Relaxed structures: Ta2Ni5

Films of Ta2Ni5 were cut with (010) or (110) faces. Each has the bulk's composition, and bare surfaces. Indices refer to the conventional cell of the ordered crystal (Ibam). The in-plane lattice was held at the bulk's, and all atoms relaxed.

Ta2Ni5 (Ibam), relaxed in PBEsol:
{"group": "Ibam", "cell": {"a": 6.338, "b": 10.897, "c": 5.0}, "sites": [["Ni", "4a", 0, 0, 0.25], ["Ni", "8g", 0, 0.2221, 0.25], ["Ni", "8j", 0.2219, 0.3705, 0], ["Ta", "8j", 0.1826, 0.3987, 0.5]]}

The (010) surface of Ta2Ni5 (Ibam), 10.9 Å film, relaxed in r2SCAN:
28
Lattice="5.0148 0 0 0 6.3568 0 0 0 23.2914" pbc="T T F"
Ni 1.254 3.178 6.567
Ni 3.761 3.178 6.567
Ni 0 1.407 7.528
Ni 2.507 4.95 7.528
Ta 2.507 1.132 7.867
Ta 0 5.225 7.867
Ni 1.254 3.178 8.937
Ni 3.761 3.178 8.937
Ta 0 1.163 10.011
Ta 2.507 5.194 10.011
Ni 2.507 1.407 10.315
Ni 0 4.949 10.315
Ni 1.254 3.178 11.347
Ni 3.761 3.178 11.347
Ni 1.254 0 11.944
Ni 3.761 0 11.944
Ni 0 1.771 12.976
Ni 2.507 4.586 12.976
Ta 2.507 2.015 13.28
Ta 0 4.342 13.28
Ni 1.254 0 14.355
Ni 3.761 0 14.355
Ta 0 2.047 15.424
Ta 2.507 4.31 15.424
Ni 2.507 1.772 15.763
Ni 0 4.585 15.763
Ni 1.254 0 16.724
Ni 3.761 0 16.724

The (010) surface of Ta2Ni5 (Ibam), 10.9 Å film, relaxed in PBEsol:
28
Lattice="5 0 0 0 6.3379 0 0 0 23.2914" pbc="T T F"
Ni 1.25 3.169 6.584
Ni 3.75 3.169 6.584
Ni 0 1.397 7.536
Ni 2.5 4.941 7.536
Ta 2.5 1.134 7.874
Ta 0 5.204 7.874
Ni 1.25 3.169 8.949
Ni 3.75 3.169 8.949
Ta 0 1.16 10.014
Ta 2.5 5.177 10.014
Ni 2.5 1.402 10.319
Ni 0 4.936 10.319
Ni 1.25 3.169 11.35
Ni 3.75 3.169 11.35
Ni 1.25 0 11.941
Ni 3.75 0 11.941
Ni 0 1.767 12.972
Ni 2.5 4.571 12.972
Ta 2.5 2.009 13.277
Ta 0 4.329 13.277
Ni 1.25 0 14.343
Ni 3.75 0 14.343
Ta 0 2.035 15.417
Ta 2.5 4.303 15.417
Ni 2.5 1.772 15.755
Ni 0 4.566 15.755
Ni 1.25 0 16.707
Ni 3.75 0 16.707

The (110) surface of Ta2Ni5 (Ibam), 11.0 Å film, relaxed in r2SCAN:
28
Lattice="6.8019 0.0003 0 -1.8488 4.6616 0 0 0 23.0659" pbc="T T F"
Ni 2.389 0.948 6.704
Ta 1.661 3.356 6.714
Ta 4.541 1.801 7.57
Ni 0.26 1.388 7.695
Ni -0.708 3.829 7.695
Ni 3.724 4.174 7.725
Ni 2.373 2.294 8.834
Ni 1.452 4.618 8.834
Ni 0.067 2.724 9.637
Ni 5.361 0.77 9.832
Ni 4.432 3.114 9.832
Ta 1.074 0.426 10.079
Ni 3.342 1.326 11.063
Ta 1.991 3.487 11.147
Ta 5.803 2.302 11.918
Ni 4.452 4.463 12.003
Ta 1.767 0.701 12.987
Ni 4.282 0.357 13.234
Ni 3.363 2.675 13.234
Ni 0.926 3.065 13.429
Ni -0.459 1.17 14.232
Ni -1.381 3.495 14.232
Ni 4.071 1.615 15.341
Ni 1.701 1.959 15.371
Ni 0.733 4.401 15.371
Ta 3.253 3.988 15.496
Ni 0.452 0.179 16.361
Ta -0.669 2.432 16.352

The (110) surface of Ta2Ni5 (Ibam), 11.0 Å film, relaxed in PBEsol:
28
Lattice="6.781 0 0 -1.8434 4.6478 0 0 0 23.0659" pbc="T T F"
Ni 2.392 0.949 6.711
Ta 1.653 3.345 6.725
Ta 4.539 1.8 7.588
Ni 0.267 1.387 7.706
Ni -0.698 3.82 7.706
Ni 3.714 4.162 7.733
Ni 2.368 2.287 8.838
Ni 1.449 4.605 8.838
Ni 0.066 2.716 9.647
Ni 5.347 0.767 9.84
Ni 4.419 3.107 9.84
Ta 1.075 0.427 10.091
Ni 3.334 1.322 11.064
Ta 1.984 3.476 11.146
Ta 5.787 2.295 11.92
Ni 4.436 4.449 12.002
Ta 1.757 0.697 12.975
Ni 4.267 0.357 13.226
Ni 3.351 2.665 13.226
Ni 0.923 3.056 13.419
Ni -0.459 1.166 14.227
Ni -1.379 3.484 14.227
Ni 4.056 1.609 15.333
Ni 1.688 1.951 15.36
Ni 0.723 4.384 15.36
Ta 3.231 3.971 15.478
Ta -0.664 2.426 16.341
Ni 0.441 0.175 16.355
